Computed properties of BeHg2SSe2 (Cmc21)

BeHg2SSe2 was modelled from MgHg2SSe2 (Cmc21) by replacing Mg by Be.

PBEsol: plane-wave DFT (VASP), gave the structure
HSE06: hybrid DFT (VASP), at the PBEsol geometry
PET-MAD-S 1.6: machine-learned potential, relaxed for itself
r2SCAN: meta-GGA DFT (VASP), relaxed for itself

Computing times, on virtual CPUs of a shared Intel Xeon server
Method | k-points | One run
PBEsol (VASP) | 4×4×4 | 2.7 min on 1 CPU
r2SCAN (VASP) | 4×4×4 | 3 min on 4 CPUs
mBEEF (VASP) | 4×4×4 | 3.4 min on 4 CPUs
HSE06 (VASP) | 3×3×3 | 5.2 min on 8 CPUs
PET-MAD-S 1.6 | n/a | under 1 s on 1 CPU
One run is the wall time to compute the 12-atom cell from scratch, at fixed geometry with those k-points, plus any analysis of its bands, orbitals and charges, which differs between methods. Semilocal runs correct the energies, forces and stresses of HSE06 (VASP) for a coarse k-mesh, and a single run's time leaves them out.

Spin-orbit coupling is left out of the properties listed below, though the crystal holds Hg. The formation energy's elemental references include the S8 molecule. The HSE06 k-mesh is coarse, which can put its gap about 0.1 eV off.

Property | PBEsol | HSE06 | PET-MAD-S 1.6 | r2SCAN
Band gap (eV) | 0.36 | 1.31 | n/a | 0.74
Formation energy (eV/atom) | −0.409 | n/a | −0.510 | n/a
Volume per atom (Å³) | 22.87 | n/a | 23.38 | 23.43
Bulk modulus (GPa) | 63 | n/a | 60 | 62
Harmonic-mean electron mass (m_e) | 0.063 | 0.126 | n/a | n/a
Harmonic-mean hole mass (m_e) | 0.12 | 0.25 | n/a | n/a

In PBEsol the gap is direct; the valence edge is mainly Se p and S p; the conduction edge is mainly Hg s and Se s.

At 0 K, PBEsol finds no imaginary vibration at the zone centre.

data_BeHg2SSe2
_symmetry_space_group_name_H-M 'Cmc21'
_symmetry_Int_Tables_number 36
_cell_length_a 12.144
_cell_length_b 6.963
_cell_length_c 6.492
_cell_angle_alpha 90
_cell_angle_beta 90
_cell_angle_gamma 90
loop_
_atom_site_label
_atom_site_fract_x
_atom_site_fract_y
_atom_site_fract_z
Be1 0 0.1383 0.0083
S1 0 0.1179 0.6788
Se1 0.1456 0.3084 0.1152
Hg1 0.3454 0.1792 0.0229

Be has 2 S at 2.10 to 2.14 and 2 Se at 2.24 Å; Hg has 1 S at 2.56 and 3 Se at 2.65 to 2.66 Å.